Computed properties of Ac4AsPH4Br2 (C2/m)

This crystal was built from Ac2PH2Br (P-3m1) by replacing 50% of the P by As in an ordered pattern.

How was it computed?
Our DFT code relaxed the cell in r2SCAN, with our DFT code's soft PAW datasets, plane waves to 590 eV, Gaussian smearing of 0.02 eV. That geometry also served for the hybrid HSE06 (VASP). A copy was also relaxed with PBEsol (our DFT code).

Computing times, on virtual CPUs of a shared AMD EPYC server
Method | k-points | One run
r2SCAN (our DFT code) | 6×6×6 | 2.5 min on 2 CPUs
PBEsol (our DFT code) | 6×6×6 | 2.4 min on 1 CPU
r2SCAN+D3(BJ)-ATM (our DFT code) | 6×6×6 | 83 s on 2 CPUs
TM (VASP) | 6×6×6 | not given
HISS+SOC (our DFT code) | 4×4×4 | 11 min on 16 CPUs
HSE06 (VASP) | 4×4×4 | not given
One run is the wall time to compute the 12-atom cell from scratch, at fixed geometry with those k-points, plus any analysis of its bands, orbitals and charges, which differs between methods.

Spin-orbit coupling is left out of the properties listed below, though the crystal holds Ac. The formation energy's elemental references include the Br2 molecule and orthorhombic P.

Where are the atoms?
The crystal is monoclinic (C2/m). Its primitive cell in extended XYZ format, in Å:
12
Lattice="-4.3136 0 0 0 7.4739 -0.0004 2.1568 -3.7365 -8.5071" pbc="T T T"
H -2.157 6.23 -2.209
H 0 2.489 -2.207
H 0 -2.492 -6.298
H -2.157 1.248 -6.3
As 0 0 0
P -2.157 3.737 0
Br -2.157 3.738 -4.25
Br 0 0 -4.257
Ac -2.157 -1.229 -6.634
Ac 0 2.476 -6.609
Ac 0 4.966 -1.873
Ac -2.157 1.261 -1.898

What is known of its stability?
At 0 K, r2SCAN finds no imaginary vibration at the zone centre.

What does the calculation predict?
Property | Method and value
Band gap (eV) | r2SCAN gives 1.90, HSE06 gives 2.22, PBEsol gives 1.26
Formation energy (eV/atom) | r2SCAN gives −1.478, PBEsol gives −1.285
Volume per atom (Å³) | r2SCAN gives 22.86, PBEsol gives 21.70
Mean static permittivity | r2SCAN gives 15.3

In r2SCAN the gap is direct in this ordered cell; the valence edge is mainly As p, Ac f and H s; the conduction edge is mainly Ac d.